Crystal record: RhAl4 (I4/m)

This crystal was built from CoAl4 (I4/m; itself made from Al by substitution) by replacing Co by Rh.

The geometry is from PBEsol (Quantum ESPRESSO, 45 Ry cutoff) under symmetry constraints. Values from the machine-learned potential MACE-MPA-0 follow a separate relaxation.

Computing times, on virtual CPUs of a shared server
Method | k-points | One run
PBEsol (Quantum ESPRESSO) | 11×11×11 | 1.8 min on 2 CPUs
r2SCAN (VASP) | 11×11×11 | not given
MACE-MPA-0 | n/a | under 1 s on 1 CPU
One run is the wall time to compute the 5-atom cell from scratch, at fixed geometry with those k-points, plus any analysis of its bands, orbitals and charges, which differs between methods.

The density of states is a broadened average over interpolated bands, and can be 20% or more from the value at the Fermi level itself.

The crystal is tetragonal (I4/m). Its primitive cell in POSCAR format:
RhAl4
1.0
-1.9244 -4.3531 0
-1.9244 4.3531 0
1.9244 0 -4.3531
Al Rh
4 1
Direct
0.8941 0.7006 0.5947
0.7006 0.1059 0.8065
0.2994 0.8941 0.1935
0.1059 0.2994 0.4053
0.5 0.5 0

Method | Formation energy (eV/atom) | Volume per atom (Å³) | Bulk modulus (GPa) | Density of states at E_F (states/eV per atom)
PBEsol | −0.408 | 14.59 | n/a | 0.36
MACE-MPA-0 | −0.415 | 14.88 | 129 | n/a

It has no band gap in PBEsol.

At 0 K, MACE-MPA-0 finds a vibration that is very soft or unstable.